Ta3NbCr3 (P-6m2)

Ta3NbCr3 was modelled from Ta4Cr3 (P6/mmm) by replacing 25% of the Ta by Nb in an ordered pattern.

Method
We optimised the atoms and lattice with plane-wave r2SCAN in our DFT code, keeping the symmetry. For comparison we relaxed it with the hybrid HSE06 (our DFT code), PBEsol (our DFT code) and the machine-learned potential PET-OMat-S.

Computing times, on virtual CPUs of a shared AMD EPYC server
Method | k-points | One run
r2SCAN (our DFT code) | 8×8×7 | 47 s on 1 CPU
r2SCAN (VASP) | 8×8×7 | not given
PBEsol (our DFT code) | 8×8×7 | 24 s on 1 CPU
MS-B86bl (VASP) | 8×8×7 | not given
HSE06 (our DFT code) | 7×7×6 | 68 s on 4 CPUs
HISS (our DFT code) | 7×7×6 | 63 s on 4 CPUs
PET-OMat-S | n/a | under 1 s on 1 CPU
One run is the wall time to compute the 7-atom cell from scratch, at fixed geometry with those k-points, plus any analysis of its bands, orbitals and charges, which differs between methods.

The properties listed below are for a state with no moment on Cr. HSE06 tends to make a metal's bands too wide and its moments too large, so a GGA is often nearer to measurement. The density of states is a broadened average over interpolated bands, and can be 20% or more from the value at the Fermi level itself.

Structure
{"space_group": "P-6m2 (No. 187)", "abc_angstrom": [4.865, 4.865, 5.252], "angles": [90, 90, 120], "sites": [["Cr", "3k", 0.5002, 0.0004, 0.5], ["Nb", "1c", 0.3333, 0.6667, 0], ["Ta", "1e", 0.6667, 0.3333, 0], ["Ta", "2g", 0, 0, 0.2483]]}

Properties
Property | Method and value
Formation energy (eV/atom) | r2SCAN gives 0.093, HSE06 gives 0.429, PBEsol gives −0.016, PET-OMat-S gives −0.024
Volume per atom (Å³) | r2SCAN gives 15.38, HSE06 gives 15.25, PBEsol gives 15.09, PET-OMat-S gives 15.56
Bulk modulus (GPa) | PET-OMat-S gives 219
Density of states within 0.4 eV of E_F (states/eV per atom) | r2SCAN gives 0.78, HSE06 gives 0.56, PBEsol gives 0.88

It has no band gap in r2SCAN, and the states at the Fermi level are mainly Cr d and Ta d. It has none in HSE06 or HISS either.

Stability
At 0 K, PET-OMat-S finds no imaginary vibration in a supercell of 56 atoms. In r2SCAN it is unstable against its elements.